Relaxed structures: MnNiGe

Films of MnNiGe with (010) faces were cut to different thicknesses. Each has the bulk's composition, and bare surfaces. The in-plane lattice was held at the bulk's, and all atoms relaxed.

The (010) surface of MnNiGe (Pnma), 3.6 Å film, spin-polarized, relaxed in r2SCAN:
12
Lattice="7.053 0 0 0 6.1118 0 0 0 14.8144" pbc="T T F"
Ge 0.904 1.78 6.141
Ge 2.622 4.836 6.141
Mn 5.811 0.06 6.747
Mn 4.768 3.116 6.747
Ni 3.096 1 6.79
Ni 0.43 4.056 6.79
Ni 6.623 2.056 8.025
Ni 3.957 5.112 8.025
Mn 2.284 2.996 8.067
Mn 1.242 6.051 8.067
Ge 4.431 1.276 8.673
Ge 6.149 4.332 8.673

The (010) surface of MnNiGe (Pnma), 3.6 Å film, spin-polarized, relaxed in PBEsol (doubtful: this method may have relaxed the cell to another structure than the given one):
12
Lattice="7.0004 0 0 0 5.8689 0 0 0 14.8144" pbc="T T F"
Ge 0.402 1.728 6.259
Ge 3.098 4.663 6.259
Ni 2.918 1.243 6.392
Ni 0.582 4.177 6.392
Mn 4.967 2.913 6.883
Mn 5.534 5.848 6.883
Mn 1.467 0.021 7.931
Mn 2.034 2.955 7.931
Ni 6.418 1.692 8.422
Ni 4.083 4.626 8.422
Ge 3.902 1.206 8.555
Ge 6.598 4.141 8.555

The (010) surface of MnNiGe (Pnma), 5.4 Å film, spin-polarized, relaxed in r2SCAN:
18
Lattice="7.053 0 0 0 6.1118 0 0 0 16.6289" pbc="T T F"
Ge 0.507 1.845 6.21
Ge 3.019 4.9 6.21
Ni 2.746 1.162 6.431
Ni 0.78 4.218 6.431
Mn 4.935 2.982 6.61
Mn 5.645 6.038 6.61
Ge 4.059 1.16 8.314
Ni 6.45 1.729 8.314
Mn 2.095 3.029 8.314
Ge 6.521 4.216 8.314
Ni 4.13 4.785 8.314
Mn 1.432 6.085 8.314
Mn 4.935 2.982 10.019
Mn 5.645 6.038 10.019
Ni 2.746 1.162 10.198
Ni 0.78 4.218 10.198
Ge 0.507 1.845 10.419
Ge 3.019 4.9 10.419

The (010) surface of MnNiGe (Pnma), 5.4 Å film, spin-polarized, relaxed in PBEsol:
18
Lattice="7.0004 0 0 0 5.8689 0 0 0 16.6289" pbc="T T F"
Ge 0.476 1.721 6.21
Ge 3.024 4.655 6.21
Ni 2.762 1.189 6.424
Ni 0.739 4.123 6.424
Mn 4.945 2.85 6.608
Mn 5.556 5.785 6.608
Ge 4.049 1.142 8.314
Ni 6.43 1.618 8.314
Mn 2.035 2.908 8.314
Ge 6.452 4.076 8.314
Ni 4.071 4.552 8.314
Mn 1.465 5.842 8.314
Mn 4.945 2.85 10.021
Mn 5.556 5.785 10.021
Ni 2.762 1.189 10.205
Ni 0.739 4.123 10.205
Ge 0.476 1.721 10.419
Ge 3.024 4.655 10.419

The (010) surface of MnNiGe (Pnma), 7.3 Å film, spin-polarized, relaxed in r2SCAN:
24
Lattice="7.053 0 0 0 6.1118 0 0 0 18.4433" pbc="T T F"
Ge 0.907 1.724 6.092
Ge 2.619 4.78 6.092
Mn 5.811 0.102 6.57
Ni 3.047 0.927 6.593
Mn 4.768 3.157 6.57
Ni 0.48 3.983 6.593
Ni 6.635 2.018 8.105
Ni 3.944 5.074 8.105
Mn 2.208 2.954 8.204
Mn 1.318 6.01 8.204
Ge 4.354 1.348 8.379
Ge 6.226 4.404 8.379
Ge 0.827 1.708 10.064
Ge 2.699 4.764 10.064
Mn 5.735 0.102 10.239
Mn 4.845 3.158 10.239
Ni 3.109 1.038 10.338
Ni 0.418 4.094 10.338
Ni 6.573 2.129 11.85
Mn 2.285 2.954 11.874
Ni 4.006 5.185 11.85
Mn 1.242 6.01 11.874
Ge 4.434 1.332 12.351
Ge 6.146 4.388 12.351

The (010) surface of MnNiGe (Pnma), 7.3 Å film, spin-polarized, relaxed in PBEsol:
24
Lattice="7.0004 0 0 0 5.8689 0 0 0 18.4433" pbc="T T F"
Ge 0.846 1.508 6.273
Ge 2.655 4.442 6.273
Ni 3.075 0.879 6.625
Ni 0.425 3.814 6.625
Mn 5.74 0.226 6.66
Mn 4.761 3.161 6.66
Mn 2.213 2.752 8.183
Mn 1.287 5.687 8.183
Ni 6.588 2.079 8.252
Ni 3.912 5.013 8.252
Ge 4.37 1.468 8.416
Ge 6.131 4.402 8.416
Ge 0.87 1.467 10.027
Ge 2.631 4.401 10.027
Ni 3.088 0.856 10.191
Ni 0.412 3.79 10.191
Mn 5.713 0.182 10.26
Mn 4.787 3.117 10.26
Ni 6.576 2.055 11.818
Mn 2.239 2.708 11.783
Ni 3.925 4.99 11.818
Mn 1.261 5.643 11.783
Ge 4.346 1.427 12.171
Ge 6.155 4.361 12.171
